Computed properties of Hf2Al2C3 (C2/m)

This crystal was built from Hf2Ta2C3 (C2/m) by replacing Ta by Al.

How was it computed?
VASP relaxed the cell in r2SCAN, with PBE PAW potentials (C, Al, Hf_pv), a 520 eV cutoff, Gaussian smearing of 0.1 eV. A copy was also relaxed with PBEsol (VASP) and the machine-learned potential MACE-MPA-0.

Computing times, on virtual CPUs of a shared Intel Xeon server
Method | k-points | One run
r2SCAN (VASP) | 13×13×8 | not given
r2SCAN (GPAW) | 13×13×8 | 7.7 min on 8 CPUs
PBEsol (VASP) | 13×13×8 | not given
MACE-MPA-0 | n/a | under 1 s on 1 CPU
One run is the wall time to compute the 7-atom cell from scratch, at fixed geometry with those k-points, plus any analysis of its bands, orbitals and charges, which differs between methods.

The formation energy's elemental references include diamond-cubic C. The density of states is a broadened average over interpolated bands, and can be 20% or more from the value at the Fermi level itself.

Where are the atoms?
The crystal is monoclinic (C2/m). Its primitive cell in POSCAR format:
Hf2Al2C3
1.0
5.4025 -1.6175 -0.1813
5.4025 1.6175 -0.1813
-1.4501 0 5.0859
C Hf Al
3 2 2
Direct
0 0 0
0.2414 0.2414 0.7396
0.7586 0.7586 0.2604
0.384 0.384 0.143
0.616 0.616 0.857
0.1534 0.1534 0.3442
0.8466 0.8466 0.6558

What does the calculation predict?
Method | Formation energy (eV/atom) | Volume per atom (Å³) | Bulk modulus (GPa) | Density of states at E_F (states/eV per atom)
r2SCAN | −0.543 | 12.58 | n/a | 0.25
PBEsol | −0.419 | 12.47 | n/a | 0.29
MACE-MPA-0 | −0.488 | 12.75 | 179 | n/a

It has no band gap in r2SCAN.

What is known of its stability?
At 0 K, MACE-MPA-0 finds no imaginary vibration in a supercell of 56 atoms.